Mn4Rh4Bi3Sb (P-43m)

Mn4Rh4Bi3Sb was modelled from MnRhSb (F-43m) by replacing 75% of the Sb by Bi in an ordered pattern.

We optimised the atoms and lattice with plane-wave r2SCAN in our DFT code, keeping the symmetry. For comparison we relaxed it with the hybrid HSE06 (our DFT code) and PBEsol (our DFT code).

Computing times, on virtual CPUs of a shared AMD EPYC server
Method | k-points | One run
r2SCAN (our DFT code) | 5×5×5 | 1.9 min on 1 CPU
PBEsol (our DFT code) | 5×5×5 | 69 s on 1 CPU
mBEEF (VASP) | 5×5×5 | not given
r2SCAN+rVV10 (our DFT code) | 5×5×5 | 42 s on 2 CPUs
HSE03 (our DFT code) | 5×5×5 | 52 s on 16 CPUs
HSE06 (our DFT code) | 5×5×5 | 63 s on 16 CPUs
PBEsol+DMFT (w2dynamics) | 6×6×6 | not given
One run is the wall time to compute the 12-atom cell from scratch, at fixed geometry with those k-points, plus any analysis of its bands, orbitals and charges, which differs between methods. DMFT's k-points and times are for primitive cells, which can have fewer atoms, and one run covers its bands and all the iterations of its loop.

r2SCAN tends to overstate a metal's moments. The formation energy's elemental references include antiferromagnetic fcc Mn. HSE06 tends to make a metal's bands too wide and its moments too large, so a GGA is often nearer to measurement. The density of states is a broadened average over interpolated bands, and can be 20% or more from the value at the Fermi level itself. Bulk Mn4Rh4Bi3Sb was computed with parallel spins. At its relaxed geometry under PBEsol, the lower of two antiparallel starts ends about 30 meV per magnetic atom higher, and no other order was tried.

The crystal is cubic (P-43m). Its primitive cell in extended XYZ format, in Å:
12
Lattice="0 0 6.2165 6.2165 0 0 0 6.2165 0" pbc="T T T"
Mn 0 0 0
Mn 3.108 3.108 0
Mn 0 3.108 3.108
Mn 3.108 0 3.108
Rh 4.701 4.624 4.701
Rh 1.515 1.593 4.701
Rh 4.701 1.593 1.515
Rh 1.515 4.624 1.515
Bi 3.108 3.108 3.108
Bi 0 0 3.108
Bi 3.108 0 0
Sb 0 3.108 0

At 0 K, r2SCAN finds no imaginary vibration at the zone centre.

Property | r2SCAN | HSE06 | PBEsol
Formation energy (eV/atom) | −0.268 | −0.399 | 0.020
Spin moment per atom (μB) | 1.26 | 1.38 | 1.15
Volume per atom (Å³) | 20.02 | 20.24 | 19.16
Bulk modulus (GPa) | n/a | n/a | 115
Density of states within 0.4 eV of E_F (states/eV per atom) | 0.63 | 0.52 | 0.68
Shear modulus (GPa) | n/a | n/a | 29

It has no band gap in r2SCAN. It has none in HSE03 or HSE06 either. The machine-learned potential SevenNet-l3i5 disagrees on the bulk modulus, giving 85 GPa. Dynamical mean-field theory (PBEsol+DMFT in w2dynamics; U = 6 eV and J = 0.76 eV on Mn d; U = 4.5 eV and J = 0.67 eV on Rh d; a static U of 2 eV on Sb p) describes the paramagnet at 600 K. Such results depend on U and J, and some true Mott insulators stay metals. The paramagnet is a bad metal, in which d electrons of Mn scatter too strongly to form quasiparticles, so it has no mass enhancement. It has unscreened d moments of up to 3.9 μB.